Crystal record: Gd2Rh9B6 (P6/mmm)

The starting structure is that of Y2Rh9B6 (P6/mmm), with Y replaced by Gd.

Method
VASP relaxed the atoms and the lattice in PBE+U, with PBE PAW potentials (B, Rh_pv, Gd), a 520 eV cutoff, Gaussian smearing of 0.1 eV, U = 6 eV on Gd f and 6×6×3 k-points along the computed cell's own vectors. The spins are collinear and spin–orbit coupling is left out, so no moment has an orbital part. An atom's moment is the part within a sphere round it, so the atoms' moments needn't add up to the cell's. In a test, a search of spin orders like the one below ended with antiparallel spins for three in four known antiferromagnets, and with parallel ones for seven in eight ferromagnets.

Computing times, on virtual CPUs of a shared Intel Xeon server
Method | k-points | Work | Runs | Total CPU time
PBE+U (VASP) | 6×6×3 | 1 cell of 17 atoms, relaxed | 4 | 3.4 h
A total includes any relaxation, mostly from another method's geometry, and further runs for band edges, spin states, other properties or references, whose cells and meshes can differ.

The PBE+U formation energy is against the pure elements, each relaxed by the same method, and has no fitted corrections. In a test on known compounds, such values lay typically 0.05 eV per atom from measured enthalpies, and over 0.18 in one case of ten. It doesn't show whether the crystal is stable against other compounds.

Structure
The crystal is hexagonal (P6/mmm). Its 17-atom cell in fractional coordinates:
a, b, c = 5.618, 5.618, 8.558 Å; α, β, γ = 90°, 90°, 120°
B 0.3333 0.6667 0
B 0.6667 0.3333 0
B 0.3333 0.6667 0.6674
B 0.6667 0.3333 0.6674
B 0.6667 0.3333 0.3326
B 0.3333 0.6667 0.3326
Rh 0.5 0 0.8362
Rh 0 0.5 0.8362
Rh 0.5 0.5 0.8362
Rh 0.5 0 0.1638
Rh 0 0.5 0.1638
Rh 0.5 0.5 0.1638
Rh 0.5 0 0.5
Rh 0 0.5 0.5
Rh 0.5 0.5 0.5
Gd 0 0 0.7064
Gd 0 0 0.2936

Spin moments in μB, in the same order of atoms:
PBE+U: 0.00 0.00 0.00 0.00 0.00 0.00 −0.02 −0.02 −0.02 −0.02 −0.02 −0.02 −0.02 −0.02 −0.02 6.90 6.90

Results
Net spin moment of the 17-atom cell: PBE+U gives 14.22 μB
Formation energy: PBE+U gives −0.632 eV/atom
Volume: PBE+U gives 13.76 Å³ per atom

In PBE+U the state given has parallel spins, and no gap or one of under 0.1 eV. Its spins started with sizes of 7 μB on Gd. The crystal was first relaxed from a start with parallel spins, and one other pattern of signs was then tried at that geometry. The first state is the one given. The other had antiparallel spins that cancel, and lay 6 meV per atom of Gd above it. So small a difference leaves the true order open. The relaxation kept the symmetry of the atoms and their starting spins. Any distortions of under 0.02 Å were then averaged out.